Relaxed structures from a DFT study of interstitial Fe in GeAsSe (Pnna)

They can include metastable forms and reference structures, such as a clean host or a free molecule. Learned potentials proposed many of the starting structures, and made any amorphous part.

A periodic cell (16 As, 16 Ge and 16 Se atoms), relaxed in DD-RSH-CAM:
48
Lattice="10.1717 0 0 0 10.1885 0 0 0 11.9088" pbc="T T T"
Se 2.145 1.565 1.345
Se 7.246 1.555 1.345
Se 0.389 8.524 1.311
Se 5.48 8.522 1.302
As 9.8 4.144 1.614
As 4.712 4.153 1.597
As 2.966 5.867 1.567
As 8.068 5.87 1.579
Ge 1.262 10.128 2.799
Ge 6.353 10.121 2.794
Ge 3.581 2.486 2.996
Ge 8.66 2.482 3.01
Ge 4.059 7.576 2.951
Ge 9.155 7.575 2.97
Ge 1.291 5.043 3.196
Ge 6.374 5.045 3.187
As 4.671 0.792 4.397
As 9.755 0.79 4.411
As 2.933 9.228 4.379
As 8.012 9.229 4.389
Se 5.456 6.655 4.639
Se 7.254 3.443 4.665
Se 2.204 3.456 4.67
Se 0.39 6.658 4.65
Se 4.689 3.493 7.293
Se 9.762 3.491 7.276
Se 2.902 6.708 7.271
Se 7.949 6.695 7.267
As 2.133 0.906 7.548
As 0.392 9.344 7.526
As 5.468 9.339 7.532
As 7.208 0.901 7.55
Ge 3.781 5.101 8.747
Ge 8.858 5.102 8.735
Ge 1.491 7.659 8.928
Ge 6.564 7.657 8.939
Ge 0.995 2.569 8.956
Ge 6.091 2.566 8.972
Ge 3.799 0.02 9.141
Ge 8.881 0.011 9.131
As 2.085 4.27 10.348
As 0.351 5.993 10.317
As 5.439 5.987 10.34
As 7.182 4.271 10.361
Se 4.67 1.628 10.627
Se 9.749 1.628 10.611
Se 2.899 8.598 10.587
Se 7.995 8.584 10.591

A periodic cell (16 As, 1 Fe, 16 Ge and 16 Se atoms, net moment 4 μB), relaxed in HSE06:
49
Lattice="10.1717 0 0 0 10.1885 0 0 0 11.9088" pbc="T T T"
Fe 4.735 2.125 1.022
As 4.804 4.549 1.184
Se 0.368 8.641 1.253
Se 5.351 8.561 1.346
Se 7.111 1.367 1.419
Se 2.226 1.685 1.511
As 2.818 5.895 1.495
As 8.194 5.857 1.48
As 9.806 4.029 1.607
Ge 1.302 10.137 2.821
Ge 3.925 7.524 2.932
Ge 9.227 7.557 2.901
Ge 8.547 2.475 3.022
Ge 6.369 5.117 2.963
Ge 6.251 9.972 3.015
Ge 1.322 4.91 3.177
Ge 3.866 2.472 3.308
As 9.716 0.798 4.369
As 2.79 9.061 4.449
As 8.08 9.121 4.415
Se 5.445 6.626 4.524
Se 7.093 3.497 4.561
Se 0.421 6.589 4.575
As 4.578 0.527 4.692
Se 2.255 3.478 4.786
Se 9.74 3.503 7.301
Se 4.777 3.595 7.276
Se 2.937 6.708 7.29
Se 8.034 6.73 7.269
As 2.1 0.894 7.492
As 7.266 0.936 7.528
As 0.376 9.317 7.495
As 5.552 9.346 7.453
Ge 3.835 5.135 8.796
Ge 8.883 5.137 8.768
Ge 1.018 2.569 8.935
Ge 6.197 2.655 8.909
Ge 1.503 7.666 8.914
Ge 6.587 7.668 8.925
Ge 3.806 10.154 9
Ge 8.91 0.013 9.127
As 2.113 4.257 10.341
As 0.399 6.002 10.328
Se 4.548 1.755 10.415
As 7.228 4.3 10.403
As 5.486 6.024 10.41
Se 9.822 1.599 10.61
Se 2.936 8.625 10.552
Se 8.017 8.609 10.595

A periodic cell (16 As, 1 Fe, 16 Ge and 16 Se atoms, charge -2, net moment 4 μB), relaxed in HSE06:
49
Lattice="10.1717 0 0 0 10.1885 0 0 0 11.9088" pbc="T T T"
Se 7.415 1.427 1.329
Se 2.192 1.461 1.396
Se 5.43 8.675 1.39
As 4.575 4.285 1.514
Fe 2.762 6.134 1.49
As 9.744 4.215 1.625
As 8.028 5.939 1.585
Se 0.572 8.342 1.632
Ge 6.414 10.174 2.885
Ge 8.691 2.511 2.98
Ge 3.608 2.602 2.955
Ge 4.004 7.64 3.027
Ge 1.382 10.126 3.002
Ge 6.258 5.061 3.071
Ge 1.307 5.137 3.183
Ge 9.095 7.509 3.167
As 4.787 1.025 4.43
As 9.787 0.871 4.456
As 8.058 9.293 4.487
As 3.138 9.392 4.538
Se 2.094 3.389 4.623
Se 7.183 3.452 4.556
Se 5.563 6.716 4.631
Se 0.13 6.392 4.849
Se 9.868 3.469 7.223
As 0.329 9.345 7.338
As 2.133 0.894 7.429
Se 4.678 3.578 7.38
Se 7.869 6.577 7.368
Se 3.067 6.815 7.495
As 7.07 0.747 7.569
As 5.397 9.118 7.714
Ge 8.911 4.974 8.75
Ge 1.329 7.676 8.844
Ge 1.101 2.554 8.918
Ge 6.056 2.489 8.957
Ge 3.874 5.18 9.025
Ge 8.882 10.152 9.037
Ge 3.685 0.038 9.134
Ge 6.609 7.514 9.152
As 0.355 5.981 10.323
As 7.434 3.912 10.369
As 2.096 4.295 10.428
Se 9.839 1.523 10.522
Se 4.576 1.631 10.626
As 5.72 5.717 10.567
Se 8.139 8.562 10.62
Se 2.203 9.059 10.649
As 3.565 7.1 11.323

A periodic cell (16 As, 1 Fe, 16 Ge and 16 Se atoms, charge -3, net moment 3 μB), relaxed in HSE06:
49
Lattice="10.1717 0 0 0 10.1885 0 0 0 11.9088" pbc="T T T"
As 4.667 4.353 1.155
As 9.691 4.353 1.231
As 2.989 6.126 1.313
As 8.043 6.145 1.343
Se 0.341 8.732 1.326
Se 7.115 1.55 1.389
Se 5.539 8.697 1.443
Se 2.158 1.587 1.507
Ge 8.823 2.561 2.776
Ge 6.375 5.086 2.79
Ge 1.273 5.162 2.792
Ge 3.971 2.528 2.919
Ge 4.098 7.582 2.927
Ge 9.1 7.694 2.912
Ge 1.38 10.019 3.013
Ge 6.337 0.051 3.077
Fe 0.83 1.959 3.674
Se 7.337 3.596 4.346
Se 2.309 3.763 4.437
Se 0.377 6.613 4.437
Se 5.436 6.439 4.477
As 3.003 9.024 4.52
As 7.979 9.134 4.524
As 4.591 0.674 4.758
As 9.535 0.735 5.139
As 0.473 9.407 7.186
As 5.602 9.354 7.298
As 2.227 0.934 7.434
Se 9.855 3.59 7.359
Se 4.825 3.656 7.396
Se 8.029 6.64 7.385
As 7.247 0.979 7.483
Se 2.969 6.677 7.455
Ge 1.126 2.548 8.919
Ge 8.952 5.127 8.926
Ge 8.988 10.156 8.91
Ge 6.165 2.55 9.003
Ge 3.885 5.143 8.984
Ge 1.45 7.741 9.05
Ge 6.528 7.674 9.018
Ge 3.898 10.1 8.96
As 2.176 4.152 10.447
Se 4.676 1.528 10.522
Se 9.901 1.481 10.492
As 7.291 4.149 10.475
As 0.502 5.927 10.505
Se 8.239 8.588 10.501
As 5.584 5.901 10.632
Se 3.178 8.542 10.593

A periodic cell (16 As, 1 Fe, 16 Ge and 16 Se atoms, charge -1, atomic moments summing to 1.4 μB), relaxed in r2SCAN+rVV10:
49
Lattice="10.1717 0 0 0 10.1885 0 0 0 11.9088" pbc="T T T"
Se 5.497 8.576 1.25
Se 2.173 1.598 1.346
Se 7.276 1.599 1.297
Se 0.383 8.587 1.296
As 4.749 4.164 1.541
As 3 5.892 1.494
As 8.095 5.924 1.534
As 9.836 4.189 1.572
Ge 1.279 10.167 2.811
Ge 6.37 10.17 2.768
Ge 4.065 7.612 2.899
Ge 3.63 2.527 3
Ge 8.699 2.526 2.976
Ge 9.162 7.614 2.975
Ge 6.397 5.088 3.137
Ge 1.342 5.085 3.153
As 4.714 0.837 4.414
As 9.767 0.851 4.417
As 2.969 9.262 4.371
As 8.015 9.28 4.391
Se 7.304 3.508 4.641
Se 0.46 6.706 4.628
Se 5.478 6.707 4.598
Se 2.268 3.53 4.674
Se 8.056 6.816 6.974
Se 9.923 3.498 7.169
Se 2.924 6.712 7.257
As 0.413 9.35 7.413
As 2.207 0.917 7.478
Se 4.999 3.739 7.453
As 5.543 9.368 7.543
As 7.227 0.97 7.594
Fe 6.676 5.468 8.485
Ge 8.924 5.132 8.578
Ge 1.095 2.581 8.889
Ge 3.84 5.273 8.925
Ge 1.465 7.684 8.863
Ge 6.565 7.665 8.995
Ge 3.811 0.017 9.109
Ge 8.957 0.013 9.078
Ge 6.22 2.535 9.199
As 0.32 6.008 10.238
As 2.079 4.294 10.348
As 7.372 4.208 10.484
Se 9.927 1.568 10.574
As 5.46 5.992 10.584
Se 8.065 8.621 10.575
Se 2.818 8.652 10.576
Se 4.577 1.633 10.662

A periodic cell (16 As, 1 Fe, 16 Ge and 16 Se atoms, charge +1, net moment 3 μB), relaxed in HSE06:
49
Lattice="10.1717 0 0 0 10.1885 0 0 0 11.9088" pbc="T T T"
Se 2.197 1.591 1.314
Se 7.245 1.599 1.312
Se 0.489 8.547 1.273
Se 5.532 8.558 1.282
As 4.739 4.151 1.537
As 9.848 4.165 1.5
As 3.047 5.917 1.523
As 8.108 5.896 1.469
Ge 9.15 7.638 2.845
Ge 1.333 10.156 2.775
Ge 6.389 10.158 2.778
Ge 8.746 2.493 2.904
Ge 4.12 7.616 2.935
Ge 3.608 2.516 2.977
Ge 1.343 5.048 3.073
Ge 6.406 5.096 3.066
As 9.797 0.816 4.35
As 8.062 9.249 4.348
As 4.698 0.817 4.374
As 2.977 9.248 4.375
Se 2.202 3.506 4.622
Se 7.361 3.531 4.589
Se 0.378 6.652 4.551
Se 5.545 6.669 4.591
Fe 8.936 5.131 5.603
Se 2.86 6.661 7.227
Se 4.764 3.517 7.264
Se 9.661 3.457 7.403
Se 8.175 6.714 7.399
As 2.155 0.889 7.495
As 7.258 0.933 7.539
As 0.419 9.324 7.512
As 5.531 9.359 7.47
Ge 3.814 5.11 8.706
Ge 1.516 7.639 8.92
Ge 6.573 7.701 8.934
Ge 1.106 2.543 8.973
Ge 6.123 2.58 8.972
Ge 8.896 5.085 8.963
Ge 3.838 0.011 9.07
Ge 8.928 0.027 9.11
As 5.432 6.033 10.308
As 2.196 4.242 10.356
As 0.48 5.981 10.414
As 7.125 4.272 10.46
Se 2.976 8.578 10.534
Se 4.683 1.609 10.579
Se 9.817 1.626 10.599
Se 8.014 8.616 10.576

A periodic cell (16 As, 1 Fe, 16 Ge and 16 Se atoms, net moment 2 μB), relaxed in DD-RSH-CAM:
49
Lattice="10.1717 0 0 0 10.1885 0 0 0 11.9088" pbc="T T T"
Se 2.15 1.619 1.35
Se 7.257 1.633 1.331
Se 0.385 8.608 1.287
Se 5.512 8.568 1.278
As 4.756 4.171 1.544
As 3.019 5.893 1.516
As 9.838 4.175 1.598
As 8.118 5.913 1.572
Ge 1.289 10.173 2.799
Ge 6.386 10.17 2.772
Ge 4.083 7.611 2.913
Ge 3.629 2.523 2.981
Ge 8.691 2.525 3.003
Ge 9.193 7.626 2.962
Ge 1.361 5.067 3.15
Ge 6.404 5.079 3.146
As 4.704 0.824 4.385
As 9.775 0.832 4.407
As 2.969 9.257 4.363
As 8.03 9.27 4.38
Se 0.507 6.724 4.584
Se 5.504 6.705 4.595
Se 2.275 3.511 4.659
Se 7.288 3.506 4.656
Se 8.267 6.989 6.944
Se 10.006 3.552 7.174
Se 2.974 6.651 7.356
Se 4.822 3.591 7.463
As 0.455 9.372 7.497
As 5.547 9.499 7.455
As 2.195 0.933 7.558
As 7.253 1.061 7.589
Fe 6.6 5.37 8.133
Ge 9.032 5.225 8.514
Ge 6.633 7.753 8.777
Ge 1.524 7.679 8.933
Ge 1.042 2.586 8.962
Ge 3.739 5.112 8.98
Ge 8.926 0.043 9.088
Ge 3.838 10.174 9.126
Ge 6.134 2.503 9.225
As 0.336 6.027 10.292
As 7.191 4.244 10.513
As 2.014 4.252 10.475
Se 8.031 8.589 10.497
Se 9.779 1.644 10.587
As 5.419 5.922 10.55
Se 2.931 8.59 10.604
Se 4.578 1.563 10.705

A periodic cell (16 As, 1 Fe, 16 Ge and 16 Se atoms, charge -1, net moment 1 μB), relaxed in DD-RSH-CAM:
49
Lattice="10.1717 0 0 0 10.1885 0 0 0 11.9088" pbc="T T T"
Se 2.109 1.636 1.329
Se 7.228 1.643 1.317
Se 0.357 8.606 1.292
Se 5.497 8.572 1.278
As 4.723 4.194 1.498
As 2.984 5.915 1.498
As 8.087 5.933 1.537
As 9.802 4.188 1.589
Ge 1.262 10.184 2.792
Ge 6.363 10.178 2.776
Ge 4.054 7.625 2.909
Ge 3.606 2.533 2.952
Ge 8.663 2.53 2.992
Ge 9.167 7.618 2.972
Ge 1.333 5.086 3.135
Ge 6.375 5.088 3.103
As 4.672 0.841 4.383
As 9.751 0.844 4.409
As 2.941 9.273 4.361
As 8.011 9.278 4.388
Se 2.249 3.522 4.633
Se 7.239 3.511 4.629
Se 0.498 6.736 4.593
Se 5.476 6.698 4.576
Se 8.22 6.963 6.963
Se 2.913 6.665 7.204
Se 9.938 3.536 7.277
As 5.549 9.49 7.433
As 0.475 9.378 7.479
As 2.198 0.954 7.572
As 7.268 1.038 7.574
Se 4.778 3.643 7.555
Fe 6.584 5.35 8.092
Ge 8.983 5.187 8.679
Ge 6.614 7.735 8.782
Ge 1.553 7.657 8.856
Ge 1.052 2.58 9.014
Ge 3.872 0.009 9.104
Ge 8.945 0.017 9.079
Ge 3.764 5.316 9.097
Ge 6.191 2.515 9.195
As 0.379 6.062 10.325
As 2.018 4.247 10.505
Se 2.993 8.548 10.527
Se 8.017 8.574 10.483
Se 9.838 1.546 10.618
As 7.441 4.091 10.567
As 5.703 5.829 10.602
Se 4.659 1.554 10.706

A periodic cell (16 As, 1 Fe, 16 Ge and 16 Se atoms, charge -3, net moment 3 μB), relaxed in DD-RSH-CAM:
49
Lattice="10.1717 0 0 0 10.1885 0 0 0 11.9088" pbc="T T T"
As 4.669 4.355 1.152
As 9.673 4.351 1.232
Se 7.047 1.573 1.345
As 2.991 6.134 1.301
As 8.031 6.149 1.337
Se 0.407 8.639 1.254
Se 5.55 8.691 1.442
Se 2.22 1.583 1.483
Ge 8.756 2.544 2.733
Ge 6.372 5.087 2.795
Ge 1.27 5.183 2.787
Ge 3.994 2.537 2.913
Ge 4.107 7.58 2.931
Ge 9.113 7.713 2.877
Ge 1.363 9.972 2.962
Ge 6.322 0.068 3.067
Fe 0.833 2.017 3.668
Se 7.335 3.592 4.348
Se 2.346 3.811 4.446
Se 0.359 6.626 4.43
Se 5.433 6.431 4.487
As 3.003 9.025 4.509
As 7.989 9.159 4.5
As 4.583 0.684 4.762
As 9.498 0.723 5.266
As 0.455 9.387 7.22
As 5.612 9.363 7.298
As 2.219 0.916 7.43
Se 9.868 3.591 7.362
Se 4.837 3.655 7.396
Se 8.031 6.644 7.385
As 7.258 0.991 7.49
Se 2.973 6.685 7.461
Ge 1.127 2.536 8.926
Ge 8.96 5.133 8.924
Ge 8.974 10.142 8.941
Ge 6.163 2.55 9.021
Ge 3.885 5.139 8.982
Ge 6.524 7.673 9.017
Ge 3.897 10.093 8.965
Ge 1.47 7.742 9.074
Se 4.654 1.533 10.523
Se 9.889 1.487 10.502
As 2.18 4.145 10.455
As 7.301 4.153 10.483
As 0.509 5.926 10.511
Se 8.222 8.571 10.525
As 5.586 5.9 10.628
Se 3.206 8.527 10.611
